Relaxed structures: CdSnZn2Te4

In CdSnZn2Te4, every Cd atom was replaced by Mg, Hg or Pb. Each began in the structure of CdSnZn2Te4, and the atoms and the lattice relaxed within its symmetry.

CdSnZn2Te4 (C2/m), relaxed in LDA (CP2K):
{"group": "C2/m", "cell": {"a": 13.804, "b": 4.142, "c": 7.14, "beta": 99.91}, "sites": [["Cd", "2d", 0, 0.5, 0.5], ["Sn", "2a", 0, 0, 0], ["Te", "4i", 0.135, 0, 0.3839], ["Te", "4i", 0.137, 0.5, 0.874], ["Zn", "4i", 0.2424, 0.5, 0.2491]]}

MgSnZn2Te4 (C2/m), relaxed in PBEsol (our DFT code):
{"group": "C2/m", "cell": {"a": 13.828, "b": 4.148, "c": 7.175, "beta": 100.02}, "sites": [["Mg", "2d", 0, 0.5, 0.5], ["Sn", "2a", 0, 0, 0], ["Te", "4i", 0.1328, 0, 0.388], ["Te", "4i", 0.1371, 0.5, 0.8688], ["Zn", "4i", 0.2416, 0.5, 0.2483]]}

MgSnZn2Te4 (C2/m), relaxed in HSE06 (our DFT code):
{"group": "C2/m", "cell": {"a": 13.961, "b": 4.2, "c": 7.257, "beta": 100.26}, "sites": [["Mg", "2d", 0, 0.5, 0.5], ["Sn", "2a", 0, 0, 0], ["Te", "4i", 0.1317, 0, 0.3886], ["Te", "4i", 0.1362, 0.5, 0.8682], ["Zn", "4i", 0.2424, 0.5, 0.2487]]}

HgSnZn2Te4 (C2/m), unstable to distortion according to a learned potential, relaxed in HSE06 (our DFT code):
{"group": "C2/m", "cell": {"a": 14.075, "b": 4.203, "c": 7.284, "beta": 100.04}, "sites": [["Hg", "2d", 0, 0.5, 0.5], ["Sn", "2a", 0, 0, 0], ["Te", "4i", 0.1361, 0.5, 0.8773], ["Te", "4i", 0.1369, 0, 0.3793], ["Zn", "4i", 0.2398, 0.5, 0.249]]}

PbSnZn2Te4 (C2/m), unstable to distortion according to a learned potential, relaxed in HSE06 (our DFT code):
{"group": "C2/m", "cell": {"a": 14.366, "b": 4.283, "c": 7.442, "beta": 99.93}, "sites": [["Pb", "2d", 0, 0.5, 0.5], ["Sn", "2a", 0, 0, 0], ["Te", "4i", 0.1398, 0.5, 0.8838], ["Te", "4i", 0.1426, 0, 0.3755], ["Zn", "4i", 0.249, 0, 0.7495]]}

PbSnZn2Te4 (C2/m), unstable to distortion according to a learned potential, relaxed in LDA (CP2K):
{"group": "C2/m", "cell": {"a": 14.083, "b": 4.188, "c": 7.28, "beta": 99.89}, "sites": [["Pb", "2d", 0, 0.5, 0.5], ["Sn", "2a", 0, 0, 0], ["Te", "4i", 0.1394, 0.5, 0.8834], ["Te", "4i", 0.1418, 0, 0.3765], ["Zn", "4i", 0.2487, 0, 0.7485]]}

MgSnZn2Te4 (C2/m), held on the lattice of CdSnZn2Te4, relaxed in r2SCAN (our DFT code):
{"group": "C2/m", "cell": {"a": 14.071, "b": 4.217, "c": 7.26, "beta": 99.99}, "sites": [["Mg", "2d", 0, 0.5, 0.5], ["Sn", "2a", 0, 0, 0], ["Te", "4i", 0.1318, 0, 0.3878], ["Te", "4i", 0.1361, 0.5, 0.8691], ["Zn", "4i", 0.2433, 0.5, 0.2495]]}

MgSnZn2Te4 (C2/m), held on the lattice of CdSnZn2Te4, relaxed in PBEsol (our DFT code):
{"group": "C2/m", "cell": {"a": 13.885, "b": 4.163, "c": 7.171, "beta": 99.92}, "sites": [["Mg", "2d", 0, 0.5, 0.5], ["Sn", "2a", 0, 0, 0], ["Te", "4i", 0.1329, 0, 0.3883], ["Te", "4i", 0.1371, 0.5, 0.8693], ["Zn", "4i", 0.2416, 0.5, 0.2482]]}

MgSnZn2Te4 (C2/m), held on the lattice of CdSnZn2Te4, relaxed in HSE06 (our DFT code):
{"group": "C2/m", "cell": {"a": 14.065, "b": 4.218, "c": 7.263, "beta": 100.12}, "sites": [["Mg", "2d", 0, 0.5, 0.5], ["Sn", "2a", 0, 0, 0], ["Te", "4i", 0.1318, 0, 0.3888], ["Te", "4i", 0.1362, 0.5, 0.8687], ["Zn", "4i", 0.2426, 0.5, 0.2488]]}
